Relaxed structures: NbV5

In NbV5, a fraction x of the Nb atoms was replaced by Ta. Every composition used one cell of 12 atoms with 2 of these sites, and the atoms and the lattice relaxed.

NbV5 (C2/m), relaxed in r2SCAN:
{"group": "C2/m", "cell": {"a": 7.443, "b": 4.296, "c": 5.281, "beta": 90.04}, "sites": [["Nb", "2a", 0, 0, 0], ["V", "2c", 0, 0, 0.5], ["V", "4i", 0.1667, 0.5, 0.6532], ["V", "4i", 0.1667, 0.5, 0.1749]]}

NbV5 (C2/m), relaxed in PBEsol:
{"group": "C2/m", "cell": {"a": 7.396, "b": 4.263, "c": 5.229, "beta": 90.05}, "sites": [["Nb", "2a", 0, 0, 0], ["V", "2c", 0, 0, 0.5], ["V", "4i", 0.1667, 0.5, 0.6546], ["V", "4i", 0.1667, 0.5, 0.1752]]}

NbV5 (C2/m), relaxed in r2SCAN+D3(BJ):
{"group": "C2/m", "cell": {"a": 7.407, "b": 4.272, "c": 5.229, "beta": 90.06}, "sites": [["Nb", "2a", 0, 0, 0], ["V", "2c", 0, 0, 0.5], ["V", "4i", 0.1666, 0.5, 0.6529], ["V", "4i", 0.1668, 0.5, 0.1747]]}

TaNbV10 (C2/m), relaxed in r2SCAN:
{"group": "C2/m", "cell": {"a": 12.93, "b": 4.292, "c": 7.441, "beta": 125.05}, "sites": [["Nb", "2d", 0, 0.5, 0.5], ["Ta", "2a", 0, 0, 0], ["V", "4i", 0.0885, 0.5, 0.9204], ["V", "4i", 0.0892, 0, 0.4239], ["V", "4i", 0.1707, 0.5, 0.3347], ["V", "4i", 0.1716, 0, 0.8413], ["V", "4i", 0.2482, 0.5, 0.7469]]}

TaNbV10 (C2/m), relaxed in PBEsol:
{"group": "C2/m", "cell": {"a": 12.822, "b": 4.262, "c": 7.395, "beta": 125.18}, "sites": [["Nb", "2d", 0, 0.5, 0.5], ["Ta", "2a", 0, 0, 0], ["V", "4i", 0.0885, 0.5, 0.9206], ["V", "4i", 0.0891, 0, 0.4235], ["V", "4i", 0.1708, 0.5, 0.3351], ["V", "4i", 0.171, 0, 0.8402], ["V", "4i", 0.2482, 0.5, 0.7473]]}

TaNbV10 (C2/m), relaxed in r2SCAN+D3(BJ):
{"group": "C2/m", "cell": {"a": 12.826, "b": 4.27, "c": 7.406, "beta": 125.2}, "sites": [["Nb", "2d", 0, 0.5, 0.5], ["Ta", "2a", 0, 0, 0], ["V", "4i", 0.0883, 0.5, 0.9204], ["V", "4i", 0.0892, 0, 0.4237], ["V", "4i", 0.1712, 0.5, 0.335], ["V", "4i", 0.1716, 0, 0.8413], ["V", "4i", 0.2476, 0.5, 0.7464]]}

TaNbV10 (C2/m), relaxed in HSE06:
{"group": "C2/m", "cell": {"a": 12.839, "b": 4.267, "c": 7.426, "beta": 124.96}, "sites": [["Nb", "2d", 0, 0.5, 0.5], ["Ta", "2a", 0, 0, 0], ["V", "4i", 0.091, 0.5, 0.9222], ["V", "4i", 0.0917, 0, 0.4272], ["V", "4i", 0.1713, 0.5, 0.3348], ["V", "4i", 0.1738, 0, 0.8442], ["V", "4i", 0.2471, 0.5, 0.7446]]}

TaV5 (C2/m), relaxed in r2SCAN:
{"group": "C2/m", "cell": {"a": 7.43, "b": 4.287, "c": 5.313, "beta": 90.11}, "sites": [["Ta", "2a", 0, 0, 0], ["V", "2c", 0, 0, 0.5], ["V", "4i", 0.1666, 0.5, 0.6625], ["V", "4i", 0.1668, 0.5, 0.1809]]}

TaV5 (C2/m), relaxed in PBEsol:
{"group": "C2/m", "cell": {"a": 7.387, "b": 4.259, "c": 5.26, "beta": 90.01}, "sites": [["Ta", "2a", 0, 0, 0], ["V", "2c", 0, 0, 0.5], ["V", "4i", 0.1666, 0.5, 0.662], ["V", "4i", 0.1668, 0.5, 0.1805]]}

TaV5 (C2/m), relaxed in r2SCAN+D3(BJ):
{"group": "C2/m", "cell": {"a": 7.388, "b": 4.262, "c": 5.273, "beta": 90.1}, "sites": [["Ta", "2a", 0, 0, 0], ["V", "2c", 0, 0, 0.5], ["V", "4i", 0.1665, 0.5, 0.662], ["V", "4i", 0.1668, 0.5, 0.1811]]}
